Relaxed structures: Hf2N2S

One point defect at a time was put into Hf2N2S: S vacancy; N interstitial. The perfect cell has 25 atoms. Its lattice was held, and the atoms relaxed.

A neutral S vacancy in Hf2N2S (Immm), 25-atom cell, relaxed in PBEsol (VASP):
{"group": "C2/m", "cell": {"a": 11.211, "b": 11.328, "c": 8.077, "beta": 127.89}, "sites": [["Hf", "4h", 0, 0.3269, 0.5], ["Hf", "8j", 0.1015, 0.1713, 0.8974], ["Hf", "8j", 0.1987, 0.3236, 0.2977], ["N", "4g", 0, 0.2705, 0], ["N", "8j", 0.1001, 0.2194, 0.4017], ["N", "8j", 0.1992, 0.2808, 0.8013], ["S", "4i", 0.0969, 0.5, 0.3929], ["S", "4i", 0.2026, 0, 0.8049]]}

A neutral N interstitial in Hf2N2S (Immm), 25-atom cell, spin-polarized, relaxed in PBEsol (VASP):
26
Lattice="-5.2148 -2.0555 -5.6638 -5.2148 -2.0555 5.6638 -6.9531 4.111 0" pbc="T T T"
Hf -6.901 -2.163 -3.693
Hf -10.444 1.955 -3.598
N -10.375 -0.1 -3.184
N -6.882 -0.117 -3.173
N -8.657 -2.146 -2.574
N -8.636 1.946 -2.534
N -12.149 1.948 -2.428
Hf -8.647 -0.112 -2.002
Hf -12.115 -0.139 -1.948
Hf -5.18 -0.09 -1.932
S -10.22 -0.249 0
N -13.002 -0.108 0
S -3.395 -0.077 0
S -6.893 -0.038 0
S -14.4 0.742 0
S -6.882 3.934 0
Hf -12.115 -0.139 1.948
Hf -5.18 -0.09 1.932
Hf -8.647 -0.112 2.002
N -12.149 1.948 2.428
N -8.636 1.946 2.534
N -8.657 -2.146 2.574
N -10.375 -0.1 3.184
N -6.882 -0.117 3.173
Hf -10.444 1.955 3.598
Hf -6.901 -2.163 3.693
